Tetragonal Sr3Ti2RuO9 from first principles

The starting structure is that of SrTiO3 (Pm-3m), with 1/3 of the Ti replaced by Ru in one ordered arrangement.

How was it computed?
Our DFT code relaxed the cell in r2SCAN, with our DFT code's soft PAW datasets, plane waves to 500 eV, Gaussian smearing of 0.1 eV. A copy was also relaxed with PBEsol (our DFT code) and the machine-learned potential MACE-MPA-0.

Computing times, on virtual CPUs of a shared Intel Xeon (Granite Rapids) server
Method | k-points | One run
r2SCAN (our DFT code) | 8×8×3 | 3.7 min on 2 CPUs
r2SCAN (VASP) | 8×8×3 | not given
PBEsol (our DFT code) | 8×8×3 | 1.8 min on 1 CPU
r2SCAN+rVV10 (VASP) | 8×8×3 | not given
MACE-MPA-0 | n/a | under 1 s on 1 CPU
One run is the wall time to compute the 15-atom cell from scratch, at fixed geometry with those k-points, plus any analysis of its bands, orbitals and charges, which differs between methods.

r2SCAN tends to overstate a metal's moments. r2SCAN often misses the gap of magnetic compounds like this one. The spins were started parallel, and another order may lie lower.

Where are the atoms?
data_Sr3Ti2RuO9
_symmetry_space_group_name_H-M 'P4/mmm'
_symmetry_Int_Tables_number 123
_cell_length_a 3.913
_cell_length_b 3.913
_cell_length_c 11.757
_cell_angle_alpha 90
_cell_angle_beta 90
_cell_angle_gamma 90
loop_
_atom_site_label
_atom_site_fract_x
_atom_site_fract_y
_atom_site_fract_z
O1 0 0.5 0.1656
O2 0.5 0.5 0
O3 0 0.5 0.5
O4 0.5 0.5 0.3306
Ti1 0.5 0.5 0.166
Sr1 0 0 0
Sr2 0 0 0.3302
Ru1 0.5 0.5 0.5

What does the calculation predict?
Property | Method and value
Formation energy (eV/atom) | r2SCAN gives −2.991, MACE-MPA-0 gives −2.834
Spin moment per atom (μB) | r2SCAN gives 0.13, PBEsol gives 0.04
Volume per atom (Å³) | r2SCAN gives 12.00, MACE-MPA-0 gives 12.38
Bulk modulus (GPa) | MACE-MPA-0 gives 168

It has no band gap in r2SCAN, and the states at the Fermi level are mainly Ru d and O p. The hybrid HSE06 in our DFT code has no result, as its electronic state failed the program's own checks.

What is known of its stability?
At 0 K, MACE-MPA-0 finds it unstable, with imaginary vibration at the zone centre (down to 38i cm⁻¹).